Relaxed structures: WAl5

In WAl5, one Al atom in 30 (site 2 of 3) was replaced by Si, Cd or In. All runs used one cell of 36 atoms, in which the atoms and the lattice relaxed.

Si substituting for Al (site 2 of 3) in WAl5 (P6322), 1 in 30, relaxed in PBE:
{"group": "P321", "cell": {"a": 8.496, "c": 8.863}, "sites": [["Al", "2d", "1/3", "2/3", 0.0007], ["Al", "3e", 0, 0.336, 0], ["Al", "3f", 0, 0.3348, 0.5], ["Al", "3f", 0, 0.6678, 0.5], ["Al", "6g", 0.1085, 0.8895, 0.7507], ["Al", "6g", 0.1127, 0.5613, 0.7507], ["Al", "6g", 0.2204, 0.7746, 0.2501], ["Si", "1a", 0, 0, 0], ["W", "1b", 0, 0, 0.5], ["W", "2d", "1/3", "2/3", 0.5008], ["W", "3e", 0, 0.6737, 0]]}

Cd substituting for Al (site 2 of 3) in WAl5 (P6322), 1 in 30, relaxed in PBE:
{"group": "P321", "cell": {"a": 8.55, "c": 8.898}, "sites": [["Al", "2d", "1/3", "2/3", 0.9996], ["Al", "3e", 0, 0.3329, 0], ["Al", "3f", 0, 0.3322, 0.5], ["Al", "3f", 0, 0.6648, 0.5], ["Al", "6g", 0.1079, 0.884, 0.748], ["Al", "6g", 0.1131, 0.556, 0.7498], ["Al", "6g", 0.2203, 0.774, 0.2493], ["Cd", "1a", 0, 0, 0], ["W", "1b", 0, 0, 0.5], ["W", "2d", "1/3", "2/3", 0.4996], ["W", "3e", 0, 0.6554, 0]]}
